Relaxed structures: CoNiSi

Superlattices of CoNiSi and CoNiSn were built with (010) interfaces. Each has n planes of Si and then n of Sn, and n was varied. Each stands free: its atoms and lattice relaxed, so the two kinds of layer share one in-plane lattice. The two pure crystals are given unstrained, in the same structure.

CoNiSi (Pnma), relaxed in PBEsol (VASP):
{"group": "Pnma", "cell": {"a": 4.916, "b": 3.65, "c": 6.985}, "sites": [["Co", "4c", 0.0403, 0.25, 0.7895], ["Ni", "4c", 0.1689, 0.25, 0.4368], ["Si", "4c", 0.2044, 0.25, 0.1106]]}

CoNiSn (Cmcm), spin-polarized, relaxed in PBEsol (VASP):
{"group": "Cmcm", "cell": {"a": 4.231, "b": 7.319, "c": 5.172}, "sites": [["Co", "4b", 0, 0.5, 0], ["Ni", "4c", 0, 0.1669, 0.25], ["Sn", "4c", 0, 0.1666, 0.75]]}
